Relaxed structures: Sn2S3Se

Sheets with different numbers of (100) layers were taken from layered Sn2S3Se, stacked as in the bulk. Indices refer to the conventional cell of the ordered crystal (Cm). On the hexagonal axes of the simpler crystal in which S and Se aren't told apart, (100) is of the type {0001}. Each sheet stands free in vacuum, and its atoms and in-plane lattice relaxed.

A sheet of Sn2S3Se (Cm), 1 layer, relaxed in PBE+D3(BJ) (VASP):
6
Lattice="6.4078 0 0 0 3.7052 0 0 0 16.1012" pbc="T T F"
S 2.133 0 6.499
S 5.341 1.853 6.492
Sn 6.398 0 7.967
Sn 3.213 1.853 7.971
S 4.277 0 9.436
Se 1.065 1.853 9.609

A sheet of Sn2S3Se (Cm), 1 layer, relaxed in r2SCAN+rVV10 (VASP):
6
Lattice="6.3901 0 0 0 3.694 0 0 0 16.1012" pbc="T T F"
S 2.127 0 6.518
S 5.327 1.847 6.51
Sn 6.38 0 7.97
Sn 3.205 1.847 7.971
S 4.264 0 9.419
Se 1.063 1.847 9.586

A sheet of Sn2S3Se (Cm), 2 layers, relaxed in PBE+D3(BJ) (VASP):
12
Lattice="6.4134 0 0 0 3.7084 0 0 0 21.9723" pbc="T T F"
S 2.141 0 6.489
S 5.346 1.854 6.48
Sn 6.406 0 7.951
Sn 3.22 1.854 7.963
S 4.286 0 9.425
Se 1.068 1.854 9.589
S 2.157 0 12.382
S 5.344 1.854 12.382
Sn 0.019 0 13.847
Sn 3.208 1.854 13.86
S 1.078 1.854 15.314
Se 4.289 0 15.495

A sheet of Sn2S3Se (Cm), 2 layers, relaxed in r2SCAN+rVV10 (VASP):
12
Lattice="6.3948 0 0 0 3.6967 0 0 0 21.9723" pbc="T T F"
S 2.126 0 6.415
S 5.324 1.848 6.406
Sn 6.379 0 7.863
Sn 3.204 1.848 7.87
S 4.265 0 9.319
Se 1.059 1.848 9.478
S 2.157 0 12.488
S 5.338 1.848 12.49
Sn 0.027 0 13.941
Sn 3.206 1.848 13.951
S 1.084 1.848 15.391
Se 4.283 0 15.564
